Relaxed structures: RuIrO4

Films of RuIrO4 with (110) faces were cut to different thicknesses. Each has the bulk's composition, and bare surfaces. Indices refer to the conventional cell of the ordered crystal (I41md). On the tetragonal axes of the simpler crystal in which Ru and Ir aren't told apart, (110) is of the type {100}. The in-plane lattice was held at the bulk's, and all atoms relaxed.

The (110) surface of RuIrO4 (I41md), 4.5 Å film, relaxed in r2SCAN:
12
Lattice="5.47 -0.0014 0 -1.8721 5.1397 0 0 0 16.9562" pbc="T T F"
O 2.038 0.486 6.473
O 3.871 3.011 6.471
Ru 3.469 1.381 7.364
Ir -0.135 3.925 7.374
O 1.735 4.575 7.978
O -0.206 2.005 8.097
O 2.529 2.005 8.859
O -1 4.576 8.978
Ru 0.734 1.382 9.593
Ir 2.6 3.924 9.583
O 4.773 0.485 10.483
O 1.136 3.012 10.485

The (110) surface of RuIrO4 (I41md), 4.5 Å film, relaxed in PBEsol:
12
Lattice="5.4512 0 0 -1.8643 5.1225 0 0 0 16.9562" pbc="T T F"
O 2.038 0.479 6.465
O 3.872 2.995 6.467
Ru 3.455 1.377 7.361
Ir -0.136 3.915 7.374
O 1.719 4.566 7.964
O -0.209 2.005 8.093
O 2.516 2.005 8.863
O -1.007 4.566 8.992
Ru 0.729 1.377 9.595
Ir 2.59 3.915 9.582
O 4.764 0.479 10.491
O 1.146 2.995 10.489

The (110) surface of RuIrO4 (I41md), 4.5 Å film, relaxed in r2SCAN+rVV10:
12
Lattice="5.457 0.0052 0 -1.8614 5.1297 0 0 0 16.9562" pbc="T T F"
O 2.025 0.494 6.483
O 3.859 3.017 6.479
Ru 3.464 1.382 7.364
Ir -0.129 3.918 7.376
O 1.742 4.566 7.972
O -0.196 1.997 8.089
O 2.533 2 8.867
O -0.986 4.563 8.985
Ru 0.735 1.379 9.592
Ir 2.6 3.921 9.581
O 4.753 0.496 10.473
O 1.13 3.014 10.478

The (110) surface of RuIrO4 (I41md), 6.7 Å film, relaxed in r2SCAN:
18
Lattice="5.47 -0.0014 0 -1.8721 5.1397 0 0 0 19.1889" pbc="T T F"
O 2.174 0.406 6.427
O 3.96 2.936 6.432
Ru 3.569 1.325 7.344
Ir -0.054 3.857 7.34
O 1.669 4.596 8.105
O -0.176 2.006 8.152
O 2.545 2.032 8.766
O -1.091 4.588 8.812
Ru 0.898 1.283 9.594
Ir 2.693 3.846 9.594
O 4.684 0.544 10.377
O 1.039 3.086 10.423
O 1.945 0.521 11.037
O 3.748 3.14 11.084
Ir 3.643 1.268 11.849
Ru 0.025 3.807 11.844
O -0.362 2.182 12.762
O 1.405 4.725 12.757

The (110) surface of RuIrO4 (I41md), 6.7 Å film, relaxed in PBEsol:
18
Lattice="5.4512 0 0 -1.8643 5.1225 0 0 0 19.1889" pbc="T T F"
O 2.199 0.383 6.426
O 3.973 2.912 6.428
Ru 3.57 1.315 7.343
Ir -0.04 3.835 7.336
O -0.153 1.986 8.129
O 1.68 4.567 8.092
O 2.553 2.01 8.786
O -1.073 4.569 8.838
Ru 0.894 1.277 9.594
Ir 2.685 3.834 9.594
O 4.66 0.554 10.351
O 1.016 3.086 10.403
O 1.919 0.535 11.06
O 3.717 3.141 11.097
Ru 0.015 3.804 11.846
Ir 3.617 1.274 11.853
O -0.392 2.197 12.763
O 1.378 4.73 12.761

The (110) surface of RuIrO4 (I41md), 6.7 Å film, relaxed in r2SCAN+rVV10:
18
Lattice="5.457 0.0052 0 -1.8614 5.1297 0 0 0 19.1889" pbc="T T F"
O 2.158 0.416 6.439
O 3.942 2.946 6.442
Ru 3.562 1.328 7.348
Ir -0.05 3.852 7.343
O -0.168 1.999 8.146
O 1.674 4.588 8.101
O 2.549 2.027 8.778
O -1.073 4.573 8.825
Ru 0.897 1.282 9.594
Ir 2.692 3.844 9.594
O 4.665 0.556 10.363
O 1.033 3.088 10.411
O 1.936 0.526 11.043
O 3.739 3.142 11.087
Ir 3.637 1.27 11.846
Ru 0.03 3.801 11.841
O 1.42 4.712 12.747
O -0.347 2.17 12.75

The (110) surface of RuIrO4 (I41md), 8.9 Å film, relaxed in r2SCAN:
24
Lattice="5.47 -0.0014 0 -1.8721 5.1397 0 0 0 21.4216" pbc="T T F"
O 2.17 0.403 6.401
O 3.94 2.956 6.414
Ru 3.535 1.351 7.339
Ir -0.086 3.878 7.344
O -0.238 2.041 8.192
O 1.601 4.651 8.157
O 2.464 2.089 8.712
O -1.156 4.636 8.762
Ru 0.867 1.307 9.573
Ir 2.662 3.863 9.58
O 4.733 0.503 10.443
O 1.05 3.09 10.453
O 1.986 0.52 10.969
O 3.797 3.073 10.979
Ir 3.598 1.293 11.841
Ru -0.069 3.876 11.848
O -0.22 2.066 12.66
O 1.528 4.659 12.71
O -1.174 4.611 13.23
O 2.538 2.081 13.265
Ir 0.85 1.308 14.078
Ru 2.599 3.921 14.082
O 4.876 0.386 15.008
O 1.234 2.973 15.021

The (110) surface of RuIrO4 (I41md), 8.9 Å film, relaxed in PBEsol:
24
Lattice="5.4512 0 0 -1.8643 5.1225 0 0 0 21.4216" pbc="T T F"
O 2.185 0.387 6.4
O 3.949 2.934 6.41
Ru 3.525 1.347 7.346
Ir -0.084 3.865 7.344
O -0.235 2.036 8.185
O 1.598 4.633 8.154
O 2.454 2.082 8.729
O -1.158 4.629 8.782
Ru 0.858 1.305 9.576
Ir 2.646 3.857 9.583
O 4.704 0.515 10.436
O 1.034 3.083 10.448
O 1.967 0.521 10.974
O 3.772 3.076 10.986
Ir 3.578 1.296 11.838
Ru -0.074 3.867 11.846
O -0.225 2.067 12.64
O 1.522 4.643 12.692
O -1.167 4.598 13.237
O 2.53 2.072 13.268
Ir 0.848 1.304 14.077
Ru 2.592 3.908 14.076
O 4.882 0.372 15.012
O 1.253 2.949 15.022

The (110) surface of RuIrO4 (I41md), 8.9 Å film, relaxed in r2SCAN+rVV10:
24
Lattice="5.457 0.0052 0 -1.8614 5.1297 0 0 0 21.4216" pbc="T T F"
O 2.157 0.41 6.413
O 3.923 2.965 6.424
Ru 3.53 1.352 7.344
Ir -0.081 3.871 7.35
O -0.231 2.034 8.19
O 1.605 4.645 8.159
O 2.469 2.084 8.725
O -1.141 4.623 8.775
Ru 0.869 1.304 9.576
Ir 2.662 3.86 9.583
O 4.72 0.511 10.438
O 1.048 3.088 10.448
O 1.979 0.523 10.974
O 3.789 3.076 10.983
Ir 3.592 1.295 11.839
Ru -0.062 3.869 11.845
O -0.21 2.058 12.647
O 1.538 4.648 12.697
O -1.161 4.599 13.232
O 2.535 2.08 13.262
Ir 0.849 1.306 14.072
Ru 2.599 3.917 14.078
O 4.854 0.4 14.997
O 1.227 2.975 15.008
